Relaxed structures: Y2C

Biaxial strain was applied to Y2C in the (0001) plane. Positive strain is tensile. The atoms and the rest of the lattice relaxed, so that the only stress is the imposed one.

Y2C (R-3m), relaxed in optB88-vdW (VASP):
{"group": "R-3m", "cell": {"a": 3.597, "c": 18.218}, "sites": [["C", "3a", 0, 0, 0], ["Y", "6c", 0, 0, 0.2593]]}

Y2C (R-3m), relaxed in r2SCAN+D3(BJ)-ATM (our DFT code):
{"group": "R-3m", "cell": {"a": 3.607, "c": 18.289}, "sites": [["C", "3a", 0, 0, 0], ["Y", "6c", 0, 0, 0.2597]]}

Y2C (R-3m), -1.6% biaxial strain in the (0001) plane, relaxed in r2SCAN (our DFT code):
{"group": "R-3m", "cell": {"a": 3.56, "c": 18.498}, "sites": [["C", "3a", 0, 0, 0], ["Y", "6c", 0, 0, 0.26]]}

Y2C (R-3m), -1.6% biaxial strain in the (0001) plane, relaxed in PBEsol (our DFT code):
{"group": "R-3m", "cell": {"a": 3.505, "c": 18.391}, "sites": [["C", "3a", 0, 0, 0], ["Y", "6c", 0, 0, 0.2601]]}

Y2C (R-3m), -1.6% biaxial strain in the (0001) plane, relaxed in optB88-vdW (VASP):
{"group": "R-3m", "cell": {"a": 3.539, "c": 18.346}, "sites": [["C", "3a", 0, 0, 0], ["Y", "6c", 0, 0, 0.2592]]}

Y2C (R-3m), -1.6% biaxial strain in the (0001) plane, relaxed in BEEF-vdW (VASP):
{"group": "R-3m", "cell": {"a": 3.552, "c": 18.397}, "sites": [["C", "3a", 0, 0, 0], ["Y", "6c", 0, 0, 0.2594]]}

Y2C (R-3m), -1.6% biaxial strain in the (0001) plane, relaxed in r2SCAN+D3(BJ)-ATM (our DFT code):
{"group": "R-3m", "cell": {"a": 3.549, "c": 18.402}, "sites": [["C", "3a", 0, 0, 0], ["Y", "6c", 0, 0, 0.2597]]}

Y2C (R-3m), -1.6% biaxial strain in the (0001) plane, relaxed in HSE12s (our DFT code):
{"group": "R-3m", "cell": {"a": 3.56, "c": 18.447}, "sites": [["C", "3a", 0, 0, 0], ["Y", "6c", 0, 0, 0.2601]]}

Y2C (R-3m), -1.6% biaxial strain in the (0001) plane, relaxed in HSE06 (our DFT code):
{"group": "R-3m", "cell": {"a": 3.562, "c": 18.408}, "sites": [["C", "3a", 0, 0, 0], ["Y", "6c", 0, 0, 0.2598]]}

Y2C (R-3m), -1.6% biaxial strain in the (0001) plane, relaxed in LDA (CP2K):
{"group": "R-3m", "cell": {"a": 3.46, "c": 18.209}, "sites": [["C", "3a", 0, 0, 0], ["Y", "6c", 0, 0, 0.2599]]}

Y2C (R-3m), -0.8% biaxial strain in the (0001) plane, relaxed in r2SCAN (our DFT code):
{"group": "R-3m", "cell": {"a": 3.589, "c": 18.441}, "sites": [["C", "3a", 0, 0, 0], ["Y", "6c", 0, 0, 0.26]]}

Y2C (R-3m), -0.8% biaxial strain in the (0001) plane, relaxed in PBEsol (our DFT code):
{"group": "R-3m", "cell": {"a": 3.534, "c": 18.328}, "sites": [["C", "3a", 0, 0, 0], ["Y", "6c", 0, 0, 0.2601]]}

Y2C (R-3m), -0.8% biaxial strain in the (0001) plane, relaxed in optB88-vdW (VASP):
{"group": "R-3m", "cell": {"a": 3.568, "c": 18.283}, "sites": [["C", "3a", 0, 0, 0], ["Y", "6c", 0, 0, 0.2592]]}

Y2C (R-3m), -0.8% biaxial strain in the (0001) plane, relaxed in BEEF-vdW (VASP):
{"group": "R-3m", "cell": {"a": 3.58, "c": 18.337}, "sites": [["C", "3a", 0, 0, 0], ["Y", "6c", 0, 0, 0.2594]]}

Y2C (R-3m), -0.8% biaxial strain in the (0001) plane, relaxed in r2SCAN+D3(BJ)-ATM (our DFT code):
{"group": "R-3m", "cell": {"a": 3.578, "c": 18.346}, "sites": [["C", "3a", 0, 0, 0], ["Y", "6c", 0, 0, 0.2597]]}

Y2C (R-3m), -0.8% biaxial strain in the (0001) plane, relaxed in HSE12s (our DFT code):
{"group": "R-3m", "cell": {"a": 3.589, "c": 18.388}, "sites": [["C", "3a", 0, 0, 0], ["Y", "6c", 0, 0, 0.2601]]}

Y2C (R-3m), -0.8% biaxial strain in the (0001) plane, relaxed in HSE06 (our DFT code):
{"group": "R-3m", "cell": {"a": 3.591, "c": 18.345}, "sites": [["C", "3a", 0, 0, 0], ["Y", "6c", 0, 0, 0.2597]]}

Y2C (R-3m), -0.8% biaxial strain in the (0001) plane, relaxed in LDA (CP2K):
{"group": "R-3m", "cell": {"a": 3.488, "c": 18.141}, "sites": [["C", "3a", 0, 0, 0], ["Y", "6c", 0, 0, 0.2599]]}

Y2C (R-3m), +0.8% biaxial strain in the (0001) plane, relaxed in r2SCAN (our DFT code):
{"group": "R-3m", "cell": {"a": 3.647, "c": 18.33}, "sites": [["C", "3a", 0, 0, 0], ["Y", "6c", 0, 0, 0.2601]]}

Y2C (R-3m), +0.8% biaxial strain in the (0001) plane, relaxed in PBEsol (our DFT code):
{"group": "R-3m", "cell": {"a": 3.591, "c": 18.204}, "sites": [["C", "3a", 0, 0, 0], ["Y", "6c", 0, 0, 0.2602]]}

Y2C (R-3m), +0.8% biaxial strain in the (0001) plane, relaxed in optB88-vdW (VASP):
{"group": "R-3m", "cell": {"a": 3.626, "c": 18.156}, "sites": [["C", "3a", 0, 0, 0], ["Y", "6c", 0, 0, 0.2593]]}

Y2C (R-3m), +0.8% biaxial strain in the (0001) plane, relaxed in BEEF-vdW (VASP):
{"group": "R-3m", "cell": {"a": 3.638, "c": 18.218}, "sites": [["C", "3a", 0, 0, 0], ["Y", "6c", 0, 0, 0.2595]]}

Y2C (R-3m), +0.8% biaxial strain in the (0001) plane, relaxed in r2SCAN+D3(BJ)-ATM (our DFT code):
{"group": "R-3m", "cell": {"a": 3.636, "c": 18.233}, "sites": [["C", "3a", 0, 0, 0], ["Y", "6c", 0, 0, 0.2597]]}

Y2C (R-3m), +0.8% biaxial strain in the (0001) plane, relaxed in HSE12s (our DFT code):
{"group": "R-3m", "cell": {"a": 3.647, "c": 18.276}, "sites": [["C", "3a", 0, 0, 0], ["Y", "6c", 0, 0, 0.2601]]}

Y2C (R-3m), +0.8% biaxial strain in the (0001) plane, relaxed in HSE06 (our DFT code):
{"group": "R-3m", "cell": {"a": 3.649, "c": 18.224}, "sites": [["C", "3a", 0, 0, 0], ["Y", "6c", 0, 0, 0.2597]]}

Y2C (R-3m), +0.8% biaxial strain in the (0001) plane, relaxed in LDA (CP2K):
{"group": "R-3m", "cell": {"a": 3.544, "c": 18.004}, "sites": [["C", "3a", 0, 0, 0], ["Y", "6c", 0, 0, 0.2599]]}

Y2C (R-3m), +1.6% biaxial strain in the (0001) plane, relaxed in r2SCAN (our DFT code):
{"group": "R-3m", "cell": {"a": 3.676, "c": 18.272}, "sites": [["C", "3a", 0, 0, 0], ["Y", "6c", 0, 0, 0.2601]]}

Y2C (R-3m), +1.6% biaxial strain in the (0001) plane, relaxed in PBEsol (our DFT code):
{"group": "R-3m", "cell": {"a": 3.619, "c": 18.141}, "sites": [["C", "3a", 0, 0, 0], ["Y", "6c", 0, 0, 0.2602]]}

Y2C (R-3m), +1.6% biaxial strain in the (0001) plane, relaxed in optB88-vdW (VASP):
{"group": "R-3m", "cell": {"a": 3.655, "c": 18.093}, "sites": [["C", "3a", 0, 0, 0], ["Y", "6c", 0, 0, 0.2593]]}

Y2C (R-3m), +1.6% biaxial strain in the (0001) plane, relaxed in BEEF-vdW (VASP):
{"group": "R-3m", "cell": {"a": 3.667, "c": 18.158}, "sites": [["C", "3a", 0, 0, 0], ["Y", "6c", 0, 0, 0.2595]]}

Y2C (R-3m), +1.6% biaxial strain in the (0001) plane, relaxed in r2SCAN+D3(BJ)-ATM (our DFT code):
{"group": "R-3m", "cell": {"a": 3.665, "c": 18.176}, "sites": [["C", "3a", 0, 0, 0], ["Y", "6c", 0, 0, 0.2598]]}

Y2C (R-3m), +1.6% biaxial strain in the (0001) plane, relaxed in HSE12s (our DFT code):
{"group": "R-3m", "cell": {"a": 3.676, "c": 18.22}, "sites": [["C", "3a", 0, 0, 0], ["Y", "6c", 0, 0, 0.2601]]}

Y2C (R-3m), +1.6% biaxial strain in the (0001) plane, relaxed in HSE06 (our DFT code):
{"group": "R-3m", "cell": {"a": 3.678, "c": 18.164}, "sites": [["C", "3a", 0, 0, 0], ["Y", "6c", 0, 0, 0.2597]]}

Y2C (R-3m), +1.6% biaxial strain in the (0001) plane, relaxed in LDA (CP2K):
{"group": "R-3m", "cell": {"a": 3.572, "c": 17.936}, "sites": [["C", "3a", 0, 0, 0], ["Y", "6c", 0, 0, 0.2599]]}

Y2C (R-3m), +1.6% biaxial strain in the (0001) plane, other dimensions held, relaxed in r2SCAN (our DFT code):
{"group": "R-3m", "cell": {"a": 3.676, "c": 18.386}, "sites": [["C", "3a", 0, 0, 0], ["Y", "6c", 0, 0, 0.2604]]}

Y2C (R-3m), +1.6% biaxial strain in the (0001) plane, other dimensions held, relaxed in PBEsol (our DFT code):
{"group": "R-3m", "cell": {"a": 3.619, "c": 18.265}, "sites": [["C", "3a", 0, 0, 0], ["Y", "6c", 0, 0, 0.2606]]}

Y2C (R-3m), +1.6% biaxial strain in the (0001) plane, other dimensions held, relaxed in optB88-vdW (VASP):
{"group": "R-3m", "cell": {"a": 3.655, "c": 18.219}, "sites": [["C", "3a", 0, 0, 0], ["Y", "6c", 0, 0, 0.2597]]}

Y2C (R-3m), +1.6% biaxial strain in the (0001) plane, other dimensions held, relaxed in BEEF-vdW (VASP):
{"group": "R-3m", "cell": {"a": 3.667, "c": 18.277}, "sites": [["C", "3a", 0, 0, 0], ["Y", "6c", 0, 0, 0.2598]]}

Y2C (R-3m), +1.6% biaxial strain in the (0001) plane, other dimensions held, relaxed in r2SCAN+D3(BJ)-ATM (our DFT code):
{"group": "R-3m", "cell": {"a": 3.665, "c": 18.289}, "sites": [["C", "3a", 0, 0, 0], ["Y", "6c", 0, 0, 0.2601]]}

Y2C (R-3m), +1.6% biaxial strain in the (0001) plane, other dimensions held, relaxed in HSE12s (our DFT code):
{"group": "R-3m", "cell": {"a": 3.676, "c": 18.334}, "sites": [["C", "3a", 0, 0, 0], ["Y", "6c", 0, 0, 0.2604]]}

Y2C (R-3m), +1.6% biaxial strain in the (0001) plane, other dimensions held, relaxed in HSE06 (our DFT code):
{"group": "R-3m", "cell": {"a": 3.678, "c": 18.285}, "sites": [["C", "3a", 0, 0, 0], ["Y", "6c", 0, 0, 0.2601]]}

Y2C (R-3m), +1.6% biaxial strain in the (0001) plane, other dimensions held, relaxed in LDA (CP2K):
{"group": "R-3m", "cell": {"a": 3.572, "c": 18.072}, "sites": [["C", "3a", 0, 0, 0], ["Y", "6c", 0, 0, 0.2603]]}
